Relaxed structures: SrCu2Si2

In SrCu2Si2, every Sr atom was replaced by Ca or Sc. Each began in the structure of SrCu2Si2, and the atoms and the lattice relaxed within its symmetry.

SrCu2Si2 (I4/mmm), relaxed in LDA (GPAW):
{"group": "I4/mmm", "cell": {"a": 4.108, "c": 9.738}, "sites": [["Cu", "4d", 0, 0.5, 0.25], ["Si", "4e", 0, 0, 0.3749], ["Sr", "2a", 0, 0, 0]]}

ScCu2Si2 (I4/mmm), relaxed in LDA (GPAW):
{"group": "I4/mmm", "cell": {"a": 3.743, "c": 9.925}, "sites": [["Cu", "4d", 0, 0.5, 0.25], ["Sc", "2a", 0, 0, 0], ["Si", "4e", 0, 0, 0.3865]]}

CaCu2Si2 (I4/mmm), held on the lattice of SrCu2Si2, relaxed in PBEsol (VASP):
{"group": "I4/mmm", "cell": {"a": 4.144, "c": 9.831}, "sites": [["Ca", "2a", 0, 0, 0], ["Cu", "4d", 0, 0.5, 0.25], ["Si", "4e", 0, 0, 0.3774]]}

CaCu2Si2 (I4/mmm), held on the lattice of SrCu2Si2, relaxed in LDA (GPAW):
{"group": "I4/mmm", "cell": {"a": 4.108, "c": 9.738}, "sites": [["Ca", "2a", 0, 0, 0], ["Cu", "4d", 0, 0.5, 0.25], ["Si", "4e", 0, 0, 0.3769]]}
